Relaxed structures: Al2SeS

A uniaxial stress strained Al2SeS along [001]. Positive strain is tensile. Indices refer to the conventional cell of the ordered crystal (Pmn21). The atoms and the rest of the lattice relaxed, so that the only stress is the imposed one.

Al2SeS (Pmn21), -1% uniaxial strain along [001], relaxed in PBE (VASP):
{"group": "Pmn2_1", "cell": {"a": 3.748, "b": 5.861, "c": 9.272}, "sites": [["Al", "2a", 0, 0.6863, 0.8656], ["Al", "2a", 0, 0.8382, 0.1275], ["S", "2a", 0, 0.9354, 0.6707], ["Se", "2a", 0, 0.5747, 0.3362]]}

Al2SeS (Pmn21), -0.5% uniaxial strain along [001], relaxed in PBE (VASP):
{"group": "Pmn2_1", "cell": {"a": 3.748, "b": 5.836, "c": 9.319}, "sites": [["Al", "2a", 0, 0.6865, 0.866], ["Al", "2a", 0, 0.8383, 0.1272], ["S", "2a", 0, 0.9345, 0.6709], ["Se", "2a", 0, 0.5756, 0.336]]}

Al2SeS (Pmn21), +0.5% uniaxial strain along [001], relaxed in PBE (VASP):
{"group": "Pmn2_1", "cell": {"a": 3.748, "b": 5.785, "c": 9.412}, "sites": [["Al", "2a", 0, 0.6866, 0.8668], ["Al", "2a", 0, 0.8388, 0.1266], ["S", "2a", 0, 0.9324, 0.6711], ["Se", "2a", 0, 0.5776, 0.3355]]}

Al2SeS (Pmn21), +1% uniaxial strain along [001], relaxed in PBE (VASP):
{"group": "Pmn2_1", "cell": {"a": 3.747, "b": 5.758, "c": 9.459}, "sites": [["Al", "2a", 0, 0.6866, 0.8671], ["Al", "2a", 0, 0.839, 0.1263], ["S", "2a", 0, 0.9313, 0.6712], ["Se", "2a", 0, 0.5787, 0.3354]]}

Al2SeS (Pmn21), +1% uniaxial strain along [001], other dimensions held, relaxed in PBE (VASP):
{"group": "Pmn2_1", "cell": {"a": 3.748, "b": 5.811, "c": 9.459}, "sites": [["Al", "2a", 0, 0.6881, 0.8667], ["Al", "2a", 0, 0.8374, 0.1267], ["S", "2a", 0, 0.935, 0.6722], ["Se", "2a", 0, 0.575, 0.3344]]}
